Computed properties of Re2Co4TlGa (R-3m)

This crystal was built from Mn2Co4TlGa (R-3m; itself made from Co2MnGa by substitution) by replacing Mn by Re.

The geometry is from PBE (420 eV cutoff) under symmetry constraints. Single-point runs followed with r2SCAN. Values from the machine-learned potential PET-OMat-S follow a separate relaxation.

Computing times, on virtual CPUs of a shared Intel Xeon (Granite Rapids) server
Method | k-points | One run
PBE | 10×10×10 | 2.5 min on 4 CPUs
r2SCAN | 10×10×10 | 4.1 min on 4 CPUs
PET-OMat-S | n/a | under 1 s on 1 CPU
One run is the wall time to compute the 8-atom cell from scratch, at fixed geometry with those k-points, plus any analysis of its bands, orbitals and charges, which differs between methods.

The density of states is a broadened average over interpolated bands, and can be 20% or more from the value at the Fermi level itself. Bulk Re2Co4TlGa was computed with parallel spins. At its relaxed geometry under PBE, the lower of two antiparallel starts ends about 20 meV per magnetic atom lower, so the moment, gap and stability given are not the ground state's.

Trigonal, R-3m (No. 166, hexagonal axes), with a = 4.146 Å, c = 22.146 Å
Re 6c (0, 0, 0.2534)
Co 6c (0, 0, 0.3665), 6c (0, 0, 0.1057)
Ga 3a (0, 0, 0)
Tl 3b (0, 0, 1/2)

Formation energy (eV/atom): PBE gives 0.364, PET-OMat-S gives 0.346
Spin moment per atom (μB): PBE gives 0.46, r2SCAN gives 0.72
Volume per atom (Å³): PBE gives 13.73, PET-OMat-S gives 13.72
Bulk modulus (GPa): PET-OMat-S gives 172
Density of states at E_F (states/eV per atom): PBE gives 0.96, r2SCAN gives 0.93

It has no band gap in PBE, and the states at the Fermi level are mainly Co d and Re d.

At 0 K, PET-OMat-S finds no imaginary vibration in a supercell of 32 atoms. In PBE it is unstable against its elements.